Relaxed structures from a DFT study of N on O's site in HfO2 (Pca21)

They can include metastable forms and reference structures, such as a clean host or a free molecule. Learned potentials proposed many of the starting structures, and made any amorphous part.

A periodic cell (Hf32NO63, charge +2, net moment 1 μB), relaxed in HSE06:
96
Lattice="10.4923 0 0 5.2462 -10.0601 0 5.2462 0 -10.1175" pbc="T T T"
Hf 10.664 -3.871 -10.102
Hf 15.909 -3.857 -10.116
Hf 8.041 -1.167 -10.091
O 19.737 -9.94 -8.89
O 11.884 -10.034 -8.839
O 14.57 -9.888 -8.822
O 11.909 -5.264 -8.789
O 17.173 -5.255 -8.836
O 9.239 -4.86 -8.833
O 14.54 -4.863 -8.839
O 11.877 -0.256 -8.843
N 10.257 -7.701 -8.496
O 8.908 -7.4 -8.35
O 16.556 -7.865 -8.334
O 13.775 -7.249 -8.331
O 11.174 -2.935 -8.262
O 5.962 -2.82 -8.338
O 13.824 -2.18 -8.3
O 8.551 -2.136 -8.267
Hf 18.132 -9.02 -7.558
Hf 15.572 -6.215 -7.577
Hf 7.66 -3.838 -7.585
Hf 12.99 -3.839 -7.555
Hf 5.084 -1.156 -7.579
Hf 10.336 -1.231 -7.569
Hf 13.09 -8.96 -7.512
Hf 10.367 -5.919 -7.399
O 14.365 -9.899 -6.293
O 9.115 -9.847 -6.324
O 6.448 -5.22 -6.32
O 14.343 -4.858 -6.312
O 9.056 -4.775 -6.283
O 6.492 -0.175 -6.322
O 11.726 -0.195 -6.321
O 11.748 -5.112 -6.224
O 12.33 -7.799 -5.945
O 7.174 -7.881 -5.818
O 15.005 -7.25 -5.822
O 7.154 -2.857 -5.78
O 12.429 -2.814 -5.755
O 4.555 -2.163 -5.795
O 9.793 -7.132 -5.748
O 9.802 -2.153 -5.737
Hf 10.668 -8.859 -5.06
Hf 15.933 -8.883 -5.026
Hf 8.031 -6.211 -5.024
Hf 13.295 -6.198 -5.041
Hf 5.421 -3.848 -5.041
Hf 10.683 -3.785 -4.956
Hf 8.031 -1.199 -5.023
Hf 13.326 -1.167 -5.025
O 9.304 -9.855 -3.777
O 14.533 -9.874 -3.794
O 6.66 -5.213 -3.78
O 11.927 -5.206 -3.753
O 9.288 -4.842 -3.771
O 14.535 -4.842 -3.787
O 6.664 -0.166 -3.795
O 11.922 -0.179 -3.792
O 5.978 -7.89 -3.255
O 11.232 -7.862 -3.29
O 13.844 -7.22 -3.308
O 8.58 -7.203 -3.234
O 11.231 -2.852 -3.202
O 5.97 -2.847 -3.241
O 3.356 -2.164 -3.242
O 8.588 -2.193 -3.247
Hf 7.722 -8.891 -2.504
Hf 12.947 -8.872 -2.537
Hf 5.09 -6.207 -2.536
Hf 10.329 -6.203 -2.525
Hf 7.703 -3.872 -2.507
Hf 12.977 -3.84 -2.51
Hf 5.091 -1.17 -2.508
Hf 10.323 -1.18 -2.543
O 14.326 -9.905 -1.298
O 3.854 -4.84 -1.262
O 9.097 -4.849 -1.251
O 1.241 -0.255 -1.278
O 6.474 -0.186 -1.257
O 9.089 -9.873 -1.235
O 6.46 -5.239 -1.24
O 11.73 -5.231 -1.248
O 4.466 -7.238 -0.82
O 7.094 -7.897 -0.69
O 12.406 -7.881 -0.731
O 9.773 -7.223 -0.728
O 1.942 -2.879 -0.681
O 7.152 -2.893 -0.693
O 4.537 -2.173 -0.689
O 9.784 -2.184 -0.729
Hf 5.331 -8.963 -0.144
Hf 13.267 -6.16 -0.075
Hf 10.675 -8.893 0.001
Hf 8.039 -6.222 0
Hf 8.036 -1.21 -0.004

A periodic cell (Hf32NO63, charge +1), relaxed in HSE06:
96
Lattice="10.4923 0 0 5.2462 -10.0601 0 5.2462 0 -10.1175" pbc="T T T"
Hf 18.553 -6.205 -10.115
Hf 15.898 -3.879 -10.079
Hf 10.659 -3.825 -10.109
Hf 13.288 -1.169 -10.114
O 11.9 -5.109 -8.883
O 14.508 -9.84 -8.811
O 19.795 -9.85 -8.834
O 17.203 -5.221 -8.814
O 14.526 -5.058 -8.832
O 9.277 -4.807 -8.841
O 6.622 -0.262 -8.838
O 11.908 -0.168 -8.842
N 11.503 -7.721 -8.378
O 12.977 -7.343 -8.442
O 16.37 -7.859 -8.314
O 8.669 -7.237 -8.326
O 5.918 -2.924 -8.254
O 11.2 -2.835 -8.292
O 13.833 -2.215 -8.335
O 8.563 -2.131 -8.281
Hf 18.195 -8.887 -7.582
Hf 10.316 -6.133 -7.57
Hf 12.952 -3.865 -7.563
Hf 7.726 -3.818 -7.563
Hf 5.043 -1.201 -7.587
Hf 10.345 -1.181 -7.563
Hf 12.926 -9.116 -7.478
Hf 15.704 -6.135 -7.503
O 9.065 -9.877 -6.322
O 14.348 -9.942 -6.255
O 6.494 -5.196 -6.286
O 11.734 -5.236 -6.312
O 9.093 -4.83 -6.297
O 14.36 -4.848 -6.316
O 6.429 -0.24 -6.295
O 11.711 -0.179 -6.315
O 14.972 -7.26 -5.902
O 7.137 -7.847 -5.824
O 9.796 -7.204 -5.79
O 12.414 -2.87 -5.776
O 4.525 -2.175 -5.773
O 9.799 -2.199 -5.761
O 12.431 -7.968 -5.692
O 7.171 -2.865 -5.744
Hf 15.904 -8.896 -5.053
Hf 13.283 -6.234 -5.054
Hf 10.661 -8.877 -5.028
Hf 8.066 -6.209 -5.025
Hf 10.679 -3.865 -5.025
Hf 5.41 -3.831 -5.018
Hf 8.055 -1.221 -4.98
Hf 13.285 -1.183 -5.04
O 9.279 -9.885 -3.788
O 14.541 -9.88 -3.762
O 6.664 -5.215 -3.785
O 11.911 -5.239 -3.773
O 9.293 -4.852 -3.769
O 14.528 -4.861 -3.791
O 6.661 -0.195 -3.77
O 11.898 -0.196 -3.793
O 5.962 -7.872 -3.32
O 8.592 -7.209 -3.256
O 13.835 -7.218 -3.268
O 11.184 -7.901 -3.211
O 11.208 -2.868 -3.234
O 5.953 -2.849 -3.238
O 3.333 -2.183 -3.234
O 8.595 -2.181 -3.217
Hf 7.699 -8.893 -2.55
Hf 12.951 -8.89 -2.514
Hf 5.073 -6.221 -2.535
Hf 10.325 -6.213 -2.49
Hf 7.697 -3.853 -2.525
Hf 12.944 -3.865 -2.508
Hf 5.079 -1.161 -2.511
Hf 10.336 -1.184 -2.498
O 9.076 -9.86 -1.256
O 14.326 -9.887 -1.254
O 6.446 -5.203 -1.274
O 3.84 -4.843 -1.256
O 9.076 -4.811 -1.251
O 1.227 -0.188 -1.258
O 6.46 -0.184 -1.25
O 11.699 -5.227 -1.229
O 7.102 -7.857 -0.853
O 4.519 -7.224 -0.757
O 12.389 -7.875 -0.71
O 9.718 -7.204 -0.678
O 1.906 -2.874 -0.687
O 7.155 -2.841 -0.731
O 9.8 -2.178 -0.688
O 4.531 -2.145 -0.7
Hf 7.937 -6.17 -0.087
Hf 5.45 -8.882 -0.015
Hf 10.651 -8.877 -0.002
Hf 2.793 -1.181 -0.003

A periodic cell (Hf32NO63, net moment 1 μB), relaxed in HSE06:
96
Lattice="10.4923 0 0 5.2462 -10.0601 0 5.2462 0 -10.1175" pbc="T T T"
Hf 15.911 -8.885 -10.111
Hf 13.282 -6.202 -10.112
Hf 18.532 -6.203 -10.111
Hf 15.908 -3.858 -10.11
Hf 8.045 -1.177 -10.112
Hf 13.287 -1.172 -10.111
O 9.256 -4.808 -8.856
O 6.658 -0.22 -8.856
O 11.91 -0.182 -8.851
O 14.533 -9.878 -8.847
O 19.787 -9.843 -8.849
O 11.888 -5.224 -8.843
O 17.137 -5.221 -8.85
O 14.514 -4.843 -8.849
N 11.204 -7.867 -8.307
O 16.433 -7.891 -8.298
O 8.563 -7.176 -8.289
O 13.791 -7.205 -8.304
O 5.939 -2.867 -8.299
O 11.2 -2.863 -8.306
O 8.576 -2.163 -8.293
O 13.821 -2.159 -8.302
Hf 12.968 -8.916 -7.576
Hf 18.196 -8.876 -7.582
Hf 15.563 -6.2 -7.579
Hf 10.292 -6.128 -7.566
Hf 12.947 -3.85 -7.577
Hf 7.681 -3.844 -7.583
Hf 5.082 -1.162 -7.589
Hf 10.332 -1.177 -7.577
O 9.092 -9.861 -6.325
O 14.351 -9.884 -6.307
O 6.452 -5.217 -6.32
O 11.704 -5.205 -6.309
O 9.063 -4.816 -6.303
O 14.326 -4.84 -6.321
O 6.467 -0.187 -6.324
O 11.718 -0.185 -6.325
O 7.168 -7.89 -5.77
O 9.792 -7.181 -5.765
O 15.04 -7.198 -5.776
O 7.159 -2.854 -5.771
O 12.413 -2.853 -5.774
O 4.544 -2.164 -5.778
O 9.795 -2.169 -5.768
O 12.443 -7.917 -5.724
Hf 10.674 -8.871 -5.058
Hf 15.913 -8.888 -5.053
Hf 5.413 -3.852 -5.052
Hf 13.295 -1.167 -5.058
Hf 8.038 -6.203 -5.045
Hf 13.286 -6.208 -5.049
Hf 10.666 -3.848 -5.036
Hf 8.044 -1.175 -5.046
O 9.281 -9.865 -3.795
O 14.527 -9.869 -3.787
O 6.657 -5.215 -3.791
O 11.905 -5.219 -3.784
O 9.281 -4.841 -3.783
O 14.526 -4.839 -3.791
O 6.656 -0.19 -3.79
O 11.904 -0.189 -3.8
O 5.954 -7.893 -3.245
O 11.192 -7.893 -3.233
O 8.574 -7.195 -3.239
O 13.821 -7.196 -3.244
O 5.952 -2.859 -3.242
O 11.202 -2.862 -3.236
O 3.33 -2.166 -3.246
O 8.579 -2.174 -3.247
Hf 7.706 -8.892 -2.533
Hf 12.944 -8.883 -2.526
Hf 5.074 -6.204 -2.526
Hf 10.324 -6.202 -2.518
Hf 7.699 -3.857 -2.523
Hf 12.951 -3.855 -2.52
Hf 5.079 -1.167 -2.526
Hf 10.323 -1.175 -2.526
O 9.088 -9.866 -1.261
O 14.322 -9.885 -1.271
O 6.462 -5.219 -1.26
O 11.709 -5.22 -1.258
O 3.841 -4.84 -1.261
O 9.083 -4.838 -1.258
O 1.23 -0.2 -1.279
O 6.46 -0.189 -1.261
O 7.161 -7.888 -0.722
O 12.408 -7.891 -0.711
O 4.523 -7.208 -0.744
O 9.786 -7.194 -0.707
O 1.923 -2.867 -0.707
O 7.167 -2.858 -0.714
O 4.545 -2.168 -0.718
O 9.793 -2.166 -0.713
Hf 5.423 -8.89 -0.036
Hf 5.417 -3.853 0

A periodic cell (Hf32NO63, charge -1), relaxed in HSE06:
96
Lattice="10.4923 0 0 5.2462 -10.0601 0 5.2462 0 -10.1175" pbc="T T T"
Hf 15.9 -8.887 -10.11
Hf 10.693 -8.839 -10.059
Hf 13.267 -6.222 -10.08
Hf 18.533 -6.204 -10.11
Hf 10.66 -3.853 -10.099
Hf 15.903 -3.862 -10.101
Hf 13.282 -1.168 -10.115
O 14.515 -9.879 -8.865
O 19.754 -9.882 -8.864
O 9.285 -4.85 -8.854
O 6.654 -0.258 -8.852
O 11.895 -0.188 -8.856
O 11.928 -5.168 -8.85
O 17.152 -5.219 -8.847
O 14.537 -4.841 -8.839
N 11.228 -7.885 -8.314
O 16.446 -7.901 -8.301
O 8.543 -7.187 -8.3
O 13.867 -7.197 -8.303
O 5.947 -2.877 -8.288
O 11.202 -2.845 -8.298
O 8.584 -2.183 -8.311
O 13.827 -2.169 -8.306
Hf 12.894 -8.864 -7.597
Hf 18.2 -8.889 -7.594
Hf 10.347 -6.24 -7.587
Hf 15.58 -6.205 -7.58
Hf 7.71 -3.861 -7.577
Hf 12.953 -3.847 -7.573
Hf 5.088 -1.164 -7.595
Hf 10.313 -1.161 -7.584
O 9.094 -9.869 -6.329
O 14.353 -9.878 -6.313
O 6.466 -5.217 -6.313
O 11.717 -5.222 -6.313
O 9.071 -4.819 -6.293
O 14.338 -4.837 -6.317
O 6.471 -0.205 -6.311
O 11.722 -0.194 -6.33
O 7.171 -7.894 -5.779
O 15.045 -7.189 -5.767
O 7.165 -2.855 -5.772
O 12.412 -2.863 -5.762
O 4.541 -2.169 -5.776
O 9.793 -2.173 -5.776
O 12.438 -7.91 -5.722
O 9.792 -7.182 -5.745
Hf 10.673 -8.882 -5.066
Hf 15.907 -8.892 -5.069
Hf 8.042 -6.201 -5.05
Hf 5.423 -3.853 -5.053
Hf 8.051 -1.166 -5.055
Hf 13.292 -1.171 -5.06
Hf 13.29 -6.199 -5.05
Hf 10.658 -3.864 -5.05
O 9.284 -9.877 -3.805
O 14.531 -9.869 -3.79
O 6.662 -5.212 -3.784
O 11.904 -5.218 -3.785
O 9.284 -4.844 -3.773
O 14.529 -4.84 -3.791
O 6.661 -0.187 -3.788
O 11.898 -0.191 -3.803
O 5.949 -7.888 -3.265
O 11.188 -7.896 -3.236
O 8.573 -7.202 -3.248
O 13.816 -7.193 -3.241
O 5.95 -2.859 -3.247
O 11.193 -2.86 -3.237
O 3.325 -2.167 -3.246
O 8.575 -2.174 -3.246
Hf 7.693 -8.892 -2.538
Hf 12.948 -8.886 -2.521
Hf 5.075 -6.206 -2.523
Hf 10.315 -6.212 -2.513
Hf 7.7 -3.857 -2.512
Hf 12.939 -3.854 -2.521
Hf 5.079 -1.169 -2.528
Hf 10.32 -1.164 -2.51
O 9.083 -9.87 -1.276
O 14.299 -9.902 -1.279
O 6.44 -5.216 -1.253
O 11.696 -5.218 -1.258
O 3.828 -4.839 -1.263
O 1.225 -0.192 -1.266
O 6.445 -0.184 -1.262
O 9.062 -4.856 -1.244
O 7.176 -7.88 -0.772
O 12.405 -7.892 -0.714
O 4.521 -7.205 -0.743
O 9.787 -7.199 -0.71
O 1.917 -2.869 -0.711
O 7.159 -2.856 -0.722
O 4.543 -2.17 -0.725
O 9.786 -2.179 -0.713
Hf 2.792 -1.172 -0.005

A periodic cell (Hf32NO63, charge +5), relaxed in DD-RSH-CAM:
96
Lattice="10.4923 0 0 5.2462 -10.0601 0 5.2462 0 -10.1175" pbc="T T T"
Hf 7.988 -1.196 -10.097
Hf 13.277 -1.189 -10.106
O 11.883 -9.953 -8.873
O 14.623 -9.924 -8.861
O 19.8 -9.834 -8.851
O 11.794 -5.283 -8.9
O 14.468 -4.882 -8.86
O 9.114 -4.623 -8.947
O 11.932 -0.181 -8.852
O 17.102 -5.198 -8.836
O 16.497 -7.835 -8.373
O 5.938 -2.757 -8.37
O 13.715 -7.27 -8.348
O 8.808 -7.189 -8.33
O 11.178 -2.94 -8.331
O 13.822 -2.157 -8.295
O 8.503 -2.042 -8.221
Hf 10.145 -5.791 -7.752
Hf 13.251 -9.071 -7.664
Hf 18.193 -8.868 -7.596
Hf 15.557 -6.194 -7.583
Hf 12.956 -3.852 -7.613
Hf 7.58 -3.758 -7.595
Hf 10.408 -1.24 -7.576
Hf 5.063 -1.119 -7.559
N 11.312 -7.271 -6.566
O 14.42 -9.908 -6.299
O 9.094 -9.821 -6.271
O 6.384 -5.167 -6.311
O 11.681 -5.235 -6.318
O 9.022 -4.917 -6.338
O 14.338 -4.788 -6.318
O 11.744 -0.163 -6.331
O 6.547 -0.12 -6.333
O 12.279 -7.788 -5.973
O 10.23 -7.377 -5.967
O 7.202 -7.813 -5.853
O 14.938 -7.254 -5.84
O 7.135 -2.851 -5.768
O 12.402 -2.884 -5.82
O 9.8 -2.22 -5.805
O 4.557 -2.083 -5.768
Hf 8.102 -1.224 -5.06
Hf 15.951 -8.88 -5.036
Hf 7.872 -6.123 -4.983
Hf 13.424 -6.049 -4.958
Hf 5.396 -3.774 -5.029
Hf 10.668 -3.848 -4.998
Hf 13.241 -1.22 -5.04
Hf 10.617 -9.232 -4.833
O 14.538 -9.886 -3.808
O 6.639 -5.182 -3.776
O 11.921 -5.225 -3.782
O 9.277 -4.91 -3.824
O 14.556 -4.861 -3.785
O 6.671 -0.281 -3.777
O 11.919 -0.163 -3.795
O 9.252 -10.016 -3.693
O 11.251 -7.929 -3.364
O 8.665 -7.32 -3.446
O 6.011 -7.853 -3.289
O 13.862 -7.236 -3.307
O 11.219 -2.864 -3.281
O 3.338 -2.257 -3.279
O 8.612 -2.217 -3.305
O 5.951 -2.891 -3.198
Hf 10.316 -1.211 -2.554
Hf 7.711 -8.89 -2.495
Hf 12.958 -8.895 -2.538
Hf 5.087 -6.236 -2.481
Hf 10.327 -6.249 -2.548
Hf 12.927 -3.856 -2.476
Hf 7.724 -3.843 -2.506
Hf 5.052 -1.279 -2.413
O 14.321 -9.899 -1.288
O 6.481 -5.222 -1.286
O 11.676 -5.237 -1.258
O 3.826 -4.889 -1.284
O 9.087 -4.882 -1.292
O 1.188 -0.229 -1.288
O 6.457 -0.186 -1.27
O 9.04 -9.91 -1.218
O 12.389 -7.87 -0.787
O 9.711 -7.274 -0.822
O 9.739 -2.196 -0.763
O 7.06 -7.883 -0.733
O 4.503 -7.216 -0.721
O 1.875 -2.865 -0.72
O 7.127 -2.841 -0.733
O 4.459 -2.195 -0.678
Hf 5.322 -8.977 -0.169
Hf 5.425 -3.851 -0.085
Hf 10.688 -8.892 -0.033
Hf 8.026 -6.23 -0.042
Hf 13.213 -6.188 -0.03
Hf 10.617 -3.868 -0.015

A periodic cell (Hf32NO63, charge +4, net moment 1 μB), relaxed in DD-RSH-CAM:
96
Lattice="10.4923 0 0 5.2462 -10.0601 0 5.2462 0 -10.1175" pbc="T T T"
Hf 15.93 -8.893 -10.101
Hf 13.296 -6.235 -10.11
Hf 10.672 -3.9 -10.088
Hf 15.853 -3.814 -10.094
Hf 8.126 -1.24 -10.089
Hf 13.292 -1.196 -10.11
N 9.871 -7.429 -8.994
O 14.615 -9.921 -8.817
O 19.81 -9.905 -8.846
O 11.885 -5.295 -8.791
O 17.09 -5.199 -8.826
O 14.506 -4.878 -8.839
O 9.198 -4.844 -8.84
O 11.922 -0.233 -8.828
O 6.692 -0.006 -8.825
O 8.682 -7.292 -8.423
O 13.796 -7.275 -8.352
O 16.541 -7.848 -8.343
O 11.191 -2.944 -8.285
O 5.967 -2.8 -8.333
O 13.839 -2.187 -8.327
O 8.59 -2.145 -8.258
Hf 15.548 -6.219 -7.55
Hf 7.658 -3.815 -7.585
Hf 12.988 -3.839 -7.557
Hf 13.151 -8.974 -7.487
Hf 18.123 -9.016 -7.51
Hf 5.075 -1.178 -7.531
Hf 10.371 -1.247 -7.541
Hf 10.352 -5.902 -7.389
O 9.096 -9.874 -6.302
O 14.387 -9.911 -6.274
O 6.456 -5.213 -6.323
O 14.317 -4.883 -6.308
O 9.085 -4.776 -6.299
O 6.496 -0.158 -6.323
O 11.717 -0.176 -6.299
O 11.728 -5.111 -6.225
O 12.317 -7.783 -5.989
O 9.755 -7.197 -5.903
O 7.145 -7.866 -5.808
O 14.983 -7.255 -5.791
O 7.151 -2.841 -5.798
O 12.417 -2.8 -5.786
O 4.536 -2.177 -5.793
O 9.804 -2.154 -5.723
Hf 10.671 -8.871 -5.068
Hf 5.429 -3.831 -5.062
Hf 15.932 -8.874 -4.994
Hf 8.044 -6.209 -5.049
Hf 13.278 -6.213 -5.012
Hf 8.037 -1.198 -5.02
Hf 13.313 -1.177 -5.003
Hf 10.699 -3.776 -4.947
O 9.318 -9.864 -3.77
O 14.522 -9.875 -3.79
O 6.668 -5.218 -3.795
O 9.298 -4.861 -3.785
O 14.556 -4.826 -3.813
O 6.662 -0.166 -3.796
O 11.929 -0.149 -3.78
O 11.952 -5.185 -3.739
O 11.282 -7.82 -3.366
O 8.608 -7.232 -3.3
O 5.993 -2.854 -3.261
O 8.611 -2.203 -3.251
O 5.981 -7.883 -3.192
O 13.909 -7.203 -3.215
O 11.264 -2.834 -3.208
O 3.375 -2.17 -3.239
Hf 5.158 -6.116 -2.647
Hf 10.319 -1.182 -2.571
Hf 7.769 -8.896 -2.511
Hf 12.948 -8.874 -2.545
Hf 10.319 -6.21 -2.537
Hf 7.713 -3.857 -2.496
Hf 12.991 -3.829 -2.493
Hf 5.115 -1.174 -2.517
O 14.397 -9.841 -1.286
O 11.641 -5.176 -1.257
O 3.841 -5.001 -1.287
O 9.07 -4.86 -1.251
O 1.321 -0.354 -1.295
O 6.509 -0.169 -1.252
O 9.122 -9.901 -1.229
O 6.44 -5.261 -1.243
O 12.411 -7.827 -0.778
O 9.743 -7.257 -0.772
O 7.052 -7.933 -0.672
O 7.162 -2.885 -0.696
O 4.545 -2.237 -0.73
O 9.794 -2.136 -0.739
O 1.971 -2.942 -0.639
O 4.496 -7.253 -0.161
Hf 5.512 -9.202 -0.119
Hf 13.057 -6.064 -0.06

A periodic cell (Hf32NO63, charge +3), relaxed in DD-RSH-CAM:
96
Lattice="10.4923 0 0 5.2462 -10.0601 0 5.2462 0 -10.1175" pbc="T T T"
Hf 15.936 -8.89 -10.105
Hf 13.287 -6.236 -10.106
Hf 10.67 -3.878 -10.094
Hf 15.87 -3.832 -10.097
Hf 8.088 -1.207 -10.089
Hf 13.287 -1.208 -10.106
N 10.059 -7.39 -9.031
O 11.917 -10.047 -8.823
O 14.606 -9.903 -8.819
O 19.784 -9.939 -8.85
O 11.905 -5.244 -8.803
O 17.12 -5.207 -8.82
O 14.529 -4.885 -8.834
O 9.2 -4.805 -8.841
O 11.918 -0.222 -8.833
O 8.771 -7.342 -8.427
O 16.547 -7.842 -8.342
O 13.776 -7.266 -8.334
O 11.191 -2.914 -8.292
O 5.966 -2.805 -8.336
O 13.835 -2.202 -8.323
O 8.568 -2.125 -8.256
Hf 12.98 -3.85 -7.553
Hf 7.661 -3.81 -7.577
Hf 13.131 -8.979 -7.492
Hf 18.153 -8.995 -7.537
Hf 15.556 -6.217 -7.547
Hf 10.323 -5.938 -7.456
Hf 5.076 -1.18 -7.539
Hf 10.363 -1.234 -7.548
O 9.098 -9.877 -6.305
O 14.384 -9.912 -6.274
O 6.444 -5.209 -6.316
O 14.314 -4.884 -6.3
O 9.063 -4.794 -6.306
O 6.491 -0.171 -6.317
O 11.722 -0.179 -6.305
O 11.719 -5.139 -6.247
O 12.334 -7.809 -5.954
O 9.767 -7.197 -5.872
O 7.153 -7.867 -5.813
O 14.989 -7.258 -5.788
O 7.148 -2.846 -5.782
O 12.413 -2.815 -5.778
O 4.531 -2.183 -5.795
O 9.797 -2.169 -5.738
Hf 10.665 -8.873 -5.063
Hf 5.422 -3.838 -5.052
Hf 15.938 -8.881 -5
Hf 8.05 -6.215 -5.044
Hf 13.28 -6.216 -5.015
Hf 10.693 -3.8 -4.969
Hf 8.04 -1.204 -5.015
Hf 13.309 -1.177 -5.009
O 9.313 -9.873 -3.772
O 14.529 -9.88 -3.787
O 6.664 -5.226 -3.784
O 9.294 -4.862 -3.785
O 14.557 -4.842 -3.8
O 6.663 -0.173 -3.794
O 11.928 -0.159 -3.781
O 11.945 -5.195 -3.747
O 11.266 -7.833 -3.343
O 8.605 -7.233 -3.284
O 5.982 -2.858 -3.252
O 5.972 -7.884 -3.198
O 13.894 -7.206 -3.201
O 11.25 -2.846 -3.219
O 3.367 -2.18 -3.243
O 8.604 -2.2 -3.249
Hf 5.148 -6.131 -2.603
Hf 10.329 -1.191 -2.555
Hf 7.743 -8.895 -2.49
Hf 12.941 -8.882 -2.541
Hf 10.322 -6.21 -2.526
Hf 7.713 -3.858 -2.5
Hf 12.979 -3.837 -2.492
Hf 5.102 -1.177 -2.511
O 14.363 -9.866 -1.286
O 3.838 -4.952 -1.278
O 9.074 -4.862 -1.251
O 1.294 -0.321 -1.284
O 6.492 -0.175 -1.254
O 9.113 -9.891 -1.229
O 6.45 -5.24 -1.244
O 11.668 -5.197 -1.246
O 12.42 -7.842 -0.769
O 9.758 -7.246 -0.754
O 7.083 -7.92 -0.683
O 1.952 -2.912 -0.661
O 7.152 -2.878 -0.709
O 4.532 -2.213 -0.718
O 9.785 -2.16 -0.739
O 4.549 -7.203 -0.291
Hf 5.417 -9.122 -0.101
Hf 13.127 -6.101 -0.03

A periodic cell (Hf32NO63, charge +2, net moment 1 μB), relaxed in DD-RSH-CAM:
96
Lattice="10.4923 0 0 5.2462 -10.0601 0 5.2462 0 -10.1175" pbc="T T T"
Hf 15.918 -8.89 -10.109
Hf 13.282 -6.224 -10.109
Hf 10.662 -3.867 -10.096
Hf 15.905 -3.854 -10.108
Hf 8.04 -1.17 -10.087
Hf 13.28 -1.212 -10.111
O 19.747 -9.95 -8.887
O 11.894 -10.023 -8.84
O 14.577 -9.899 -8.818
O 11.914 -5.255 -8.783
O 17.179 -5.238 -8.834
O 9.247 -4.866 -8.831
O 14.548 -4.875 -8.837
O 11.887 -0.242 -8.838
N 10.246 -7.694 -8.505
O 8.899 -7.4 -8.358
O 16.562 -7.857 -8.341
O 13.784 -7.259 -8.341
O 11.186 -2.923 -8.274
O 5.972 -2.809 -8.347
O 13.834 -2.192 -8.31
O 8.565 -2.146 -8.279
Hf 15.576 -6.216 -7.569
Hf 7.662 -3.833 -7.578
Hf 5.086 -1.159 -7.571
Hf 10.341 -1.234 -7.563
Hf 13.097 -8.961 -7.504
Hf 18.135 -9.013 -7.547
Hf 12.991 -3.837 -7.547
Hf 10.361 -5.919 -7.391
O 9.107 -9.861 -6.32
O 14.358 -9.913 -6.289
O 6.439 -5.207 -6.317
O 14.333 -4.87 -6.309
O 9.045 -4.788 -6.281
O 6.486 -0.165 -6.32
O 11.719 -0.181 -6.319
O 11.736 -5.101 -6.221
O 12.324 -7.793 -5.954
O 7.163 -7.872 -5.823
O 14.995 -7.262 -5.833
O 9.783 -7.139 -5.757
O 7.143 -2.848 -5.789
O 12.419 -2.804 -5.766
O 4.544 -2.174 -5.804
O 9.792 -2.164 -5.748
Hf 10.667 -8.857 -5.055
Hf 15.929 -8.882 -5.017
Hf 8.029 -6.214 -5.015
Hf 13.29 -6.2 -5.036
Hf 5.419 -3.845 -5.033
Hf 8.03 -1.203 -5.015
Hf 13.323 -1.171 -5.017
Hf 10.68 -3.782 -4.948
O 9.315 -9.867 -3.776
O 14.545 -9.888 -3.789
O 6.669 -5.202 -3.775
O 9.299 -4.854 -3.768
O 14.545 -4.856 -3.785
O 6.676 -0.153 -3.792
O 11.933 -0.167 -3.79
O 11.937 -5.193 -3.75
O 5.988 -7.881 -3.264
O 11.243 -7.853 -3.301
O 13.854 -7.23 -3.32
O 5.983 -2.837 -3.251
O 3.369 -2.175 -3.253
O 8.602 -2.204 -3.258
O 8.592 -7.212 -3.243
O 11.245 -2.842 -3.213
Hf 7.728 -8.888 -2.499
Hf 12.951 -8.868 -2.53
Hf 5.093 -6.211 -2.528
Hf 10.333 -6.207 -2.517
Hf 7.707 -3.87 -2.5
Hf 12.981 -3.837 -2.503
Hf 5.097 -1.172 -2.502
Hf 10.327 -1.186 -2.536
O 14.322 -9.916 -1.294
O 3.845 -4.852 -1.259
O 1.234 -0.244 -1.279
O 6.467 -0.174 -1.254
O 9.083 -9.884 -1.234
O 6.452 -5.228 -1.236
O 11.724 -5.22 -1.243
O 9.089 -4.861 -1.248
O 4.453 -7.249 -0.83
O 7.083 -7.888 -0.701
O 12.393 -7.87 -0.743
O 9.761 -7.233 -0.738
O 1.931 -2.869 -0.693
O 7.142 -2.882 -0.704
O 4.527 -2.182 -0.701
O 9.773 -2.193 -0.739
Hf 5.326 -8.968 -0.144
Hf 13.261 -6.159 -0.069
